Orthorhombic Ca2Y2AgAuTe6 from first principles

This crystal was derived from BaYAgTe3 (Cmcm) by replacing Ba by Ca, then replacing 50% of the Ag by Au in an ordered pattern.

r2SCAN: meta-GGA DFT (our DFT code), gave the structure
HSE06: hybrid DFT (our DFT code), at the r2SCAN geometry
PBEsol: plane-wave DFT (our DFT code), relaxed for itself

Computing times, on virtual CPUs of a shared AMD EPYC server
Method | k-points | One run
r2SCAN (our DFT code) | 6×6×2 | 2.1 min on 1 CPU
PBEsol (our DFT code) | 6×6×2 | 74 s on 1 CPU
r2SCAN+D3(BJ)-ATM (our DFT code) | 6×6×2 | 71 s on 1 CPU
HSE06 (our DFT code) | 4×4×1 | 50 s on 2 CPUs
DD-r2SCANH (VASP) | 4×4×1 | not given
One run is the wall time to compute the 12-atom cell from scratch, at fixed geometry with those k-points, plus any analysis of its bands, orbitals and charges, which differs between methods. One run of DD-r2SCANH (VASP) leaves out the run for its permittivity.

Spin-orbit coupling is left out of the properties listed below, though the crystal holds Te.

{"space_group": "Amm2 (No. 38)", "abc_angstrom": [11.427, 4.303, 14.485], "angles": [90, 90, 90], "sites": [["Y", "4c", 0.2535, 0, 0.0007], ["Au", "2b", 0.5, 0, 0.4715], ["Ag", "2a", 0, 0, 0.5245], ["Te", "2b", 0.5, 0, 0.0978], ["Te", "2a", 0, 0, 0.9011], ["Te", "4c", 0.3116, 0, 0.3545], ["Te", "4c", 0.1883, 0, 0.6452], ["Ca", "2b", 0.5, 0, 0.7709], ["Ca", "2a", 0, 0, 0.2334]]}

Band gap (eV): r2SCAN gives 0.99, HSE06 gives 1.32, PBEsol gives 0.54
Formation energy (eV/atom): r2SCAN gives −1.331, PBEsol gives −1.148
Volume per atom (Å³): r2SCAN gives 29.68, PBEsol gives 28.08
Bulk modulus (GPa): PBEsol gives 44
Harmonic-mean electron mass (m_e): r2SCAN gives 0.625, PBEsol gives 0.471
Harmonic-mean hole mass (m_e): r2SCAN gives 0.40, PBEsol gives 0.30

In r2SCAN the gap is indirect; the valence edge is mainly Te p; the conduction edge is mainly Y d.

At 0 K, r2SCAN finds a vibration that is very soft or unstable.